InAl3As3Bi (Amm2)

This crystal was modelled from InAl3As3Sb (Amm2; itself made from AlAs by substitution) by replacing Sb by Bi.

How was it computed?
VASP relaxed the cell in HSE06, with PBE PAW potentials (Al, As, In_d, Bi_d), a 450 eV cutoff, Gaussian smearing of 0.02 eV, 25% exact exchange screened at 0.2 1/Å, and energies, forces and stresses corrected to twice the k-points along each axis by r2SCAN's change. A copy was also relaxed with r2SCAN (VASP) and the machine-learned potential SevenNet-l3i5.

Computing times, on virtual CPUs of a shared Intel Xeon server
Method | k-points | One run
HSE06 (VASP) | 5×3×3 | not given
r2SCAN (VASP) | 6×4×4 | not given
mBJ (VASP) | 6×4×4 | not given
B3LYP (PySCF) | 3×2×2 | 9.7 min on 1 CPU
SevenNet-l3i5 | n/a | under 1 s on 1 CPU
One run is the wall time to compute the 8-atom cell from scratch, at fixed geometry with those k-points, plus any analysis of its bands, orbitals and charges, which differs between methods. Semilocal runs correct the energies, forces and stresses of HSE06 (VASP) for a coarse k-mesh, and a single run's time leaves them out.

Spin-orbit coupling is left out of the properties listed below, though the crystal holds Bi.

What does the calculation predict?
Property | HSE06 | r2SCAN | SevenNet-l3i5
Band gap (eV) | 0.70 | 0.42 | n/a
Formation energy (eV/atom) | −0.395 | −0.387 | −0.246
Volume per atom (Å³) | 26.27 | 26.32 | 27.75
Bulk modulus (GPa) | n/a | n/a | 50

In HSE06 the valence edge is mainly Bi p; the conduction edge is mainly As s and In s. The hybrid B3LYP in the program PySCF disagrees on the band gap, giving 1.21 eV. PBEsol+D3(BJ) in the program GPAW disagrees on the band gap, giving 0.00 eV.

What is known of its stability?
At 0 K, SevenNet-l3i5 finds no imaginary vibration in a supercell of 16 atoms.

Where are the atoms?
data_InAl3As3Bi
_symmetry_space_group_name_H-M 'Amm2'
_symmetry_Int_Tables_number 38
_cell_length_a 4.197
_cell_length_b 8.41
_cell_length_c 11.908
_cell_angle_alpha 90
_cell_angle_beta 90
_cell_angle_gamma 90
loop_
_atom_site_label
_atom_site_fract_x
_atom_site_fract_y
_atom_site_fract_z
Al1 0 0.237 0.2559
Al2 0.5 0 0.4867
As1 0.5 0.2413 0.3699
As2 0 0 0.1351
In1 0.5 0 0.0007
Bi1 0 0 0.6258